Relaxed structures: YZn

In YZn, one Zn atom in 16 was replaced by Cu or Hg. All runs used one cell of 32 atoms, in which the atoms and the lattice relaxed.

Cu substituting for Zn in YZn (Pm-3m), 1 in 16, relaxed in PBEsol (Quantum ESPRESSO):
{"group": "Fm-3m", "cell": {"a": 14.039}, "sites": [["Cu", "4a", 0, 0, 0], ["Y", "32f", 0.1236, 0.1236, 0.1236], ["Y", "32f", 0.1256, 0.1256, 0.3744], ["Zn", "4b", 0, 0, 0.5], ["Zn", "8c", 0.25, 0.25, 0.25], ["Zn", "24d", 0, 0.25, 0.25], ["Zn", "24e", 0, 0, 0.2529]]}

Hg substituting for Zn in YZn (Pm-3m), 1 in 16, relaxed in PBEsol (Quantum ESPRESSO):
{"group": "Fm-3m", "cell": {"a": 14.103}, "sites": [["Hg", "4a", 0, 0, 0], ["Y", "32f", 0.1246, 0.1246, 0.3754], ["Y", "32f", 0.1274, 0.1274, 0.1274], ["Zn", "4b", 0, 0, 0.5], ["Zn", "8c", 0.25, 0.25, 0.25], ["Zn", "24d", 0, 0.25, 0.25], ["Zn", "24e", 0, 0, 0.2514]]}
